Relaxed structures: Ru5CuAl6

One point defect at a time was put into Ru5CuAl6: N interstitial; O interstitial. The perfect cell has 24 atoms. Its lattice was held, and the atoms relaxed.

Ru5CuAl6 (Immm), relaxed in r2SCAN:
{"group": "Immm", "cell": {"a": 4.192, "b": 6.03, "c": 12.529}, "sites": [["Al", "4h", 0, 0.2681, 0.5], ["Al", "8l", 0, 0.2418, 0.1708], ["Cu", "2d", 0, 0.5, 0], ["Ru", "2a", 0, 0, 0], ["Ru", "4i", 0, 0, 0.3453], ["Ru", "4j", 0, 0.5, 0.3305]]}

Ru5CuAl6 (Immm), relaxed in PBEsol:
{"group": "Immm", "cell": {"a": 4.18, "b": 6.027, "c": 12.496}, "sites": [["Al", "4h", 0, 0.2656, 0.5], ["Al", "8l", 0, 0.243, 0.1704], ["Cu", "2d", 0, 0.5, 0], ["Ru", "2a", 0, 0, 0], ["Ru", "4i", 0, 0, 0.3442], ["Ru", "4j", 0, 0.5, 0.3312]]}

Ru5CuAl6 (Immm), relaxed in r2SCAN+rVV10:
{"group": "Immm", "cell": {"a": 4.183, "b": 6.017, "c": 12.503}, "sites": [["Al", "4h", 0, 0.2675, 0.5], ["Al", "8l", 0, 0.2421, 0.1707], ["Cu", "2d", 0, 0.5, 0], ["Ru", "2a", 0, 0, 0], ["Ru", "4i", 0, 0, 0.345], ["Ru", "4j", 0, 0.5, 0.3306]]}

A neutral N interstitial in Ru5CuAl6 (Immm), 24-atom cell, relaxed in r2SCAN:
25
Lattice="-2.0961 -3.0149 -6.2645 2.0961 3.0149 -6.2645 4.1921 -6.0298 0" pbc="T T T"
Ru 2.103 -2.947 -10.59
Al 4.134 -4.514 -10.421
Al 0.001 -1.445 -10.396
Al 2.105 -4.458 -8.396
Ru -0.018 -2.979 -8.38
Ru 4.16 -2.995 -8.366
Al 2.083 -1.525 -8.411
Ru 4.205 -5.978 -8.303
Al -0.254 -1.508 -6.464
Cu 2.039 -5.954 -6.277
Al -0.068 -4.397 -6.287
Al 4.153 -4.428 -6.27
Ru 2.046 -3.04 -6.257
Ru 6.24 -3.007 -6.258
Cu 2.081 0.046 -6.275
Al 4.173 -1.606 -6.241
N 1.057 -1.515 -5.226
Ru 4.163 -6.021 -4.273
Ru -0.012 -2.957 -4.167
Al 2.097 -4.466 -4.097
Ru 4.192 -3.03 -4.143
Al 2.305 -1.535 -3.936
Al 4.147 -4.547 -2.138
Al -0.017 -1.435 -2.096
Ru 2.07 -3 -1.923

A neutral N interstitial in Ru5CuAl6 (Immm), 24-atom cell, relaxed in PBEsol:
25
Lattice="-2.0899 -3.0136 -6.2478 2.0899 3.0136 -6.2478 4.1798 -6.0272 0" pbc="T T T"
Ru 2.102 -2.943 -10.556
Al 4.124 -4.508 -10.401
Al 0.002 -1.457 -10.376
Al 2.101 -4.46 -8.366
Ru -0.017 -2.977 -8.355
Al 2.078 -1.52 -8.382
Ru 4.194 -5.975 -8.294
Ru 4.15 -2.995 -8.342
Al -0.266 -1.495 -6.451
Cu 2.025 -5.942 -6.258
Al -0.065 -4.397 -6.269
Al 4.136 -4.436 -6.257
Cu 2.073 0.037 -6.257
Ru 2.039 -3.021 -6.24
Ru 6.219 -3.012 -6.242
Al 4.16 -1.597 -6.222
N 1.044 -1.52 -5.204
Ru 4.155 -6.023 -4.261
Ru -0.014 -2.958 -4.156
Al 2.092 -4.462 -4.091
Ru 4.186 -3.033 -4.135
Al 2.308 -1.533 -3.923
Al 4.134 -4.542 -2.131
Al -0.013 -1.439 -2.089
Ru 2.066 -3 -1.92

A neutral N interstitial in Ru5CuAl6 (Immm), 24-atom cell, relaxed in r2SCAN+rVV10:
25
Lattice="-2.0916 -3.0083 -6.2517 2.0916 3.0083 -6.2517 4.1832 -6.0166 0" pbc="T T T"
Ru 2.099 -2.941 -10.567
Al 4.126 -4.503 -10.402
Al 0.001 -1.443 -10.377
Al 2.1 -4.45 -8.378
Ru -0.018 -2.972 -8.363
Al 2.079 -1.521 -8.392
Ru 4.196 -5.965 -8.288
Ru 4.151 -2.989 -8.349
Al -0.256 -1.502 -6.451
Cu 2.033 -5.941 -6.264
Al -0.067 -4.389 -6.274
Al 4.144 -4.421 -6.258
Cu 2.076 0.045 -6.261
Ru 2.042 -3.032 -6.245
Ru 6.226 -3.001 -6.245
Al 4.164 -1.601 -6.228
N 1.056 -1.509 -5.217
Ru 4.155 -6.007 -4.263
Ru -0.012 -2.951 -4.159
Al 2.092 -4.457 -4.09
Ru 4.184 -3.023 -4.134
Al 2.301 -1.532 -3.928
Al 4.138 -4.535 -2.132
Al -0.016 -1.433 -2.091
Ru 2.066 -2.994 -1.92

A neutral O interstitial in Ru5CuAl6 (Immm), 24-atom cell, relaxed in r2SCAN:
25
Lattice="-2.0961 -3.0149 -6.2645 2.0961 3.0149 -6.2645 4.1921 -6.0298 0" pbc="T T T"
Ru 2.082 -3.015 -10.57
Al 4.165 -4.566 -10.398
Al -0.001 -1.469 -10.402
Ru 4.185 -6.031 -8.363
Al 2.069 -4.44 -8.408
Ru -0.025 -3.006 -8.376
Ru 4.189 -3.024 -8.376
Al 2.093 -1.585 -8.403
Cu 1.937 -6.01 -6.252
O 4.087 -6.03 -6.252
Al -0.013 -4.416 -6.252
Al 4.177 -4.261 -6.252
Ru 2.081 -3.012 -6.252
Ru 6.273 -3.017 -6.252
Al -0.006 -1.769 -6.252
Al 4.179 -1.613 -6.252
Cu 2.217 -0.019 -6.252
Ru 4.185 -6.031 -4.14
Al 2.069 -4.44 -4.096
Ru -0.025 -3.006 -4.128
Ru 4.189 -3.024 -4.128
Al 2.093 -1.585 -4.101
Al 4.165 -4.566 -2.106
Al -0.001 -1.469 -2.101
Ru 2.082 -3.015 -1.933

A neutral O interstitial in Ru5CuAl6 (Immm), 24-atom cell, relaxed in PBEsol:
25
Lattice="-2.0899 -3.0136 -6.2478 2.0899 3.0136 -6.2478 4.1798 -6.0272 0" pbc="T T T"
Ru 2.079 -3.015 -10.53
Al 4.165 -4.557 -10.371
Al 0.007 -1.473 -10.383
Al 2.072 -4.448 -8.382
Ru -0.017 -3.005 -8.351
Ru 4.186 -3.021 -8.353
Al 2.093 -1.576 -8.37
Ru 0.025 -0.001 -8.337
Cu 1.883 -6.006 -6.235
O 3.907 -6.028 -6.235
Al -0.02 -4.42 -6.235
Al 4.185 -4.271 -6.235
Ru 2.079 -3.02 -6.235
Ru 6.256 -3.007 -6.235
Al 0.014 -1.757 -6.235
Al 4.163 -1.606 -6.235
Cu 2.214 -0.02 -6.235
Al 2.072 -4.448 -4.088
Ru -0.017 -3.005 -4.119
Ru 4.186 -3.021 -4.117
Al 2.093 -1.576 -4.101
Ru 0.025 -0.001 -4.133
Al 4.165 -4.557 -2.099
Al 0.007 -1.473 -2.087
Ru 2.079 -3.015 -1.94

A neutral O interstitial in Ru5CuAl6 (Immm), 24-atom cell, relaxed in r2SCAN+rVV10:
25
Lattice="-2.0916 -3.0083 -6.2517 2.0916 3.0083 -6.2517 4.1832 -6.0166 0" pbc="T T T"
Ru 2.077 -3.008 -10.547
Al 4.156 -4.554 -10.378
Al -0.001 -1.467 -10.383
Al 2.065 -4.433 -8.388
Ru -0.025 -3 -8.359
Ru 4.18 -3.017 -8.359
Al 2.088 -1.58 -8.384
Ru 4.177 -6.017 -8.345
Cu 1.936 -5.997 -6.239
O 4.079 -6.017 -6.239
Al -0.014 -4.41 -6.239
Al 4.169 -4.25 -6.239
Ru 2.077 -3.007 -6.239
Ru 6.259 -3.01 -6.239
Al -0.006 -1.766 -6.239
Al 4.17 -1.605 -6.239
Cu 2.208 -0.02 -6.239
Ru 4.177 -6.017 -4.132
Al 2.065 -4.433 -4.09
Ru -0.025 -3 -4.119
Ru 4.18 -3.017 -4.119
Al 2.088 -1.58 -4.094
Al 4.156 -4.554 -2.1
Al -0.001 -1.467 -2.095
Ru 2.077 -3.008 -1.931
